Relaxed structures: CrB2

Films of CrB2 with (10-11) faces were cut to different thicknesses. Each has the bulk's composition, and bare surfaces. The in-plane lattice was held at the bulk's, and all atoms relaxed.

The (10-11) surface of CrB2 (P6/mmm), 3.9 Å film, spin-polarized, relaxed in PBEsol:
6
Lattice="2.9528 0 0 -1.4764 3.8942 0 0 0 15.5706" pbc="T T F"
B 1.476 0.594 6.532
Cr 0 2.164 6.943
B 1.476 3.814 6.951
Cr 1.476 0.579 8.627
B 1.476 2.822 8.62
B 0 2.148 9.038

The (10-11) surface of CrB2 (P6/mmm), 5.8 Å film, spin-polarized, relaxed in PBEsol:
9
Lattice="2.9528 0 0 -1.4764 3.8942 0 0 0 17.4985" pbc="T T F"
B 1.476 0.614 6.556
B 1.476 3.848 6.925
Cr 0 2.205 6.989
B 1.476 2.792 8.421
Cr 1.476 0.53 8.749
B 0 2.163 9.078
Cr 1.476 2.749 10.509
B 0 1.106 10.573
B 1.476 0.446 10.943

The (10-11) surface of CrB2 (P6/mmm), 7.7 Å film, spin-polarized, relaxed in PBEsol:
12
Lattice="2.9528 0 0 -1.4764 3.8942 0 0 0 19.4265" pbc="T T F"
B 1.476 0.617 6.544
B 1.476 3.852 6.876
Cr 0 2.219 7.012
B 1.476 2.804 8.414
Cr 1.476 0.536 8.804
B 0 2.206 9.071
B 0 1.067 10.355
Cr 1.476 2.736 10.623
B 1.476 0.468 11.012
Cr 0 1.053 12.415
B 0 3.314 12.55
B 1.476 2.655 12.882

The (10-11) surface of CrB2 (P6/mmm), 9.6 Å film, spin-polarized, relaxed in PBEsol:
15
Lattice="2.9528 0 0 -1.4764 3.8942 0 0 0 21.3544" pbc="T T F"
B 1.476 0.631 6.55
B 1.476 3.869 6.867
Cr 0 2.239 7.029
B 1.476 2.827 8.418
Cr 1.476 0.562 8.827
B 0 2.226 9.07
B 0 1.078 10.351
Cr 1.476 2.742 10.677
B 1.476 0.512 11.004
B 0 3.259 12.284
Cr 0 1.028 12.527
B 1.476 2.658 12.937
Cr 0 3.245 14.325
B 1.476 1.615 14.488
B 0 0.959 14.804
